Crystal record: NbWTiC3 (Cm)

This crystal was modelled from NbWMoC3 (Cm; itself made from WC by substitution) by replacing Mo by Ti.

The geometry is from r2SCAN (500 eV cutoff) under symmetry constraints. Values from PBEsol follow a separate relaxation.

Computing times, on virtual CPUs of a shared AMD EPYC server
Method | k-points | One run
r2SCAN | 14×14×7 | 3.3 min on 1 CPU
PBEsol | 14×14×7 | 1.9 min on 1 CPU
r2SCAN+SOC | 14×14×7 | 3.8 min on 2 CPUs
HSE06 | 11×11×6 | 2 min on 4 CPUs
HSEsol | 11×11×6 | 2 min on 4 CPUs
One run is the wall time to compute the 6-atom cell from scratch, at fixed geometry with those k-points, plus any analysis of its bands, orbitals and charges, which differs between methods.

The formation energy's elemental references include diamond-cubic C. The plasma energy is the unscreened one, from the bands' slopes on the Fermi surface, which was sampled on a fine grid of its own, and not on the k-mesh. It is not the plasmon's energy, which is shifted by transitions between bands. Among metals that have been measured, Drude fits to optical data mostly come within 10% of such values for simple and noble metals. They are up to about 40% lower for transition metals and their compounds, and lower still for strongly correlated ones. The mean over directions is a root mean square. Spin-orbit coupling can matter with W: in tests on metals with 5d elements, it lowered the plasma energy by 5% typically and 17% at most. The product ρλ of resistivity and mean free path follows from the Fermi surface alone, which was sampled on a fine grid of its own, and not on the k-mesh. It assumes one mean free path λ for all electrons, and gives neither ρ nor λ by itself. The smaller it is, the less resistivity a thin film's or wire's surfaces add. As a guide to real films it is rough: among metals that have been measured, fits to resistivity against thickness match it for some, and are larger for most, at times tenfold. The mean over directions is a harmonic one. Spin-orbit coupling can matter with W: in tests on W and Pt, it raised ρλ by 10 to 25%.

Formation energy (eV/atom): r2SCAN gives −0.241, PBEsol gives −0.201
Volume per atom (Å³): r2SCAN gives 10.95, PBEsol gives 10.72
Drude plasma energy (mean over directions), in eV: r2SCAN gives 2.97, PBEsol gives 3.12
Resistivity times mean free path, ρλ (mean over directions), in 10⁻¹⁶ Ω m²: r2SCAN gives 13.9, PBEsol gives 12.8

It has no band gap in r2SCAN, and the states at the Fermi level are mainly Nb d, Ti d and W d. It has none in HSE06 or HSEsol either.

At 0 K, r2SCAN finds no imaginary vibration in a supercell of 300 atoms.

The crystal is monoclinic (Cm). Its primitive cell in extended XYZ format, in Å:
6
Lattice="3.7625 -1.4927 -0.0652 3.7625 1.4927 -0.0652 -1.3196 0 5.8738" pbc="T T T"
C 0.871 0 5.544
C 4.233 0 1.443
C 6.294 0 3.487
Nb 2.113 0 1.901
Ti 4.068 0 3.928
W 6.209 0 5.714